Crystal record: BaCaMg4Sb4 (P2/m)

BaCaMg4Sb4 was built from BaCaMg4As4 (P2/m; itself made from CaMg2Bi2 by substitution) by replacing As by Sb.

How was it computed?
GPAW relaxed the cell in PBEsol, with GPAW's PBE PAW data sets, plane waves to 550 eV, Gaussian smearing of 0.02 eV. That geometry also served for the hybrid HSE06 (VASP). A copy was also relaxed with the machine-learned potential PET-OMat-S and rSCAN (VASP).

Computing times, on virtual CPUs of a shared server
Method | k-points | One run
PBEsol (GPAW) | 4×6×3 | 8 min on 8 CPUs
rSCAN (VASP) | 4×6×3 | not given
HSE06 (VASP) | 2×3×2 | not given
PET-OMat-S | n/a | under 1 s on 1 CPU
One run is the wall time to compute the 10-atom cell from scratch, at fixed geometry with those k-points, plus any analysis of its bands, orbitals and charges, which differs between methods.

The HSE06 k-mesh misses a band edge, which was reached by a step of 0.49 eV along the PBEsol bands.

What does the calculation predict?
Band gap (eV): PBEsol gives 0.68, HSE06 gives 1.32, rSCAN gives 1.06
Formation energy (eV/atom): PBEsol gives −0.741, PET-OMat-S gives −0.719
Volume per atom (Å³): PBEsol gives 29.73, PET-OMat-S gives 31.09, rSCAN gives 30.64
Bulk modulus (GPa): PET-OMat-S gives 37

In PBEsol the gap is indirect; the valence edge is mainly Sb p. Local-orbital revPBE+D3(BJ) in the program CP2K has no result, as its relaxation didn't settle in 14 steps.

What is known of its stability?
At 0 K, PET-OMat-S finds no imaginary vibration in a supercell of 80 atoms.

Where are the atoms?
The crystal is monoclinic (P2/m). Its primitive cell in extended XYZ format, in Å:
10
Lattice="0 7.783 -0.0009 4.702 0 0 0 0.0389 -8.1227" pbc="T T T"
Mg 2.351 4.982 -6.744
Mg 0 2.993 -5.413
Mg 0 4.829 -2.71
Mg 2.351 2.84 -1.38
Ca 2.351 0.019 -4.061
Sb 0 5.899 -5.329
Sb 2.351 2.091 -6.712
Sb 2.351 5.73 -1.412
Sb 0 1.923 -2.795
Ba 0 0 0

Ba has 6 Sb at 3.39 to 3.42 Å; Ca has 6 Sb at 3.28 to 3.36 Å.